Relaxed structures: HfWO5

The amount of N in strained HfWO5 was varied, by putting it in place of one O atom (site 3 of 5) in cells of 28, 14 and 7 atoms. In each cell the atoms and the lattice normal to the strained plane relaxed.

HfWO5 (Pm), under +2% of biaxial strain in the (100) plane (on the ordered crystal's own axes), relaxed in PBE (VASP):
{"group": "Pm", "cell": {"a": 3.89, "b": 3.902, "c": 6.793, "beta": 101.57}, "sites": [["Hf", "1a", 0.3241, 0, 0.2104], ["O", "1a", 0.1887, 0, 0.8379], ["O", "1a", 0.5681, 0, 0.52], ["O", "1a", 0.7698, 0, 0.0935], ["O", "1b", 0.2731, 0.5, 0.2501], ["O", "1b", 0.6785, 0.5, 0.7983], ["W", "1a", 0.6978, 0, 0.7898]]}

HfWO5 (Pm), under +2% of biaxial strain in the (100) plane (on the ordered crystal's own axes), relaxed in r2SCAN (GPAW):
{"group": "Pm", "cell": {"a": 3.846, "b": 3.902, "c": 6.793, "beta": 101.72}, "sites": [["Hf", "1a", 0.3242, 0, 0.21], ["O", "1a", 0.1867, 0, 0.8381], ["O", "1a", 0.5696, 0, 0.5225], ["O", "1a", 0.7699, 0, 0.0912], ["O", "1b", 0.277, 0.5, 0.2518], ["O", "1b", 0.6758, 0.5, 0.7981], ["W", "1a", 0.6967, 0, 0.7884]]}

N substituting for O (site 3 of 5) in HfWO5 (Pm), under +2% of biaxial strain in the (100) plane (on the ordered crystal's own axes), 5% N, relaxed in PBE (VASP):
28
Lattice="-7.8034 0 0 -3.9017 6.0462 3.6829 0 7.5388 -3.9811" pbc="T T T"
O -7.803 6.393 -3.3
O -3.902 6.384 -3.201
O -5.858 9.03 -2.952
O -1.945 9.03 -2.952
Hf -7.803 8.663 -2.776
Hf -3.902 8.692 -2.761
O -3.902 10.649 -1.901
O -7.803 3.853 -1.786
O -7.803 10.576 -1.777
O -3.902 3.841 -1.739
O -5.829 5.674 -1.372
O -1.975 5.674 -1.372
W -3.902 5.599 -1.341
W -7.803 5.575 -1.193
O -7.803 7.589 -1.026
O -3.902 7.653 -1.003
N -7.803 5.467 0.616
O -3.902 5.609 0.589
O -9.741 8.272 0.858
O -5.865 8.272 0.858
Hf -7.803 7.924 1.082
Hf -3.902 7.99 1.065
W -7.803 4.81 2.49
O -9.746 4.912 2.46
O -5.861 4.912 2.46
W -3.902 4.859 2.507
O -7.803 6.878 2.831
O -3.902 6.903 2.794

N substituting for O (site 3 of 5) in HfWO5 (Pm), under +2% of biaxial strain in the (100) plane (on the ordered crystal's own axes), 10% N, relaxed in PBE (VASP):
14
Lattice="3.9017 -0.7502 3.8437 -3.9017 -0.7502 3.8437 0 -6.0424 -3.6873" pbc="T T T"
Hf 0 -4.944 -2.494
O 0 -3.011 -1.475
O 0 -5.966 -0.7
O 0 -1.084 0.729
O -1.964 -5.298 1.163
O 1.964 -5.298 1.163
Hf 0 -5.588 1.38
O 0 -3.672 2.164
O -1.958 -1.872 2.627
O 1.958 -1.872 2.627
W 0 -1.949 2.772
O 0 -6.668 3.104
N 0 -2.089 4.597
W 0 -2.74 6.5

N substituting for O (site 3 of 5) in HfWO5 (Pm), under +2% of biaxial strain in the (100) plane (on the ordered crystal's own axes), 20% N, relaxed in PBE (VASP):
7
Lattice="0 -0.7694 3.8672 3.9017 0 0 0 6.7933 -0.1906" pbc="T T T"
N 0 5.601 0.549
O 1.951 1.459 1.022
Hf 0 1.116 1.215
O 0 3.057 2.095
O 1.951 4.923 2.45
W 0 4.812 2.538
O 0 0.115 3

N substituting for O (site 3 of 5) in HfWO5 (Pm), under +2% of biaxial strain in the (100) plane (on the ordered crystal's own axes), 20% N, relaxed in r2SCAN (GPAW):
7
Lattice="0 -0.7701 3.8315 3.9017 0 0 0 6.7934 -0.19" pbc="T T T"
N 0 5.601 0.538
O 1.951 1.46 1.017
Hf 0 1.118 1.206
O 0 3.074 2.08
O 1.951 4.928 2.425
W 0 4.8 2.51
O 0 0.101 2.97
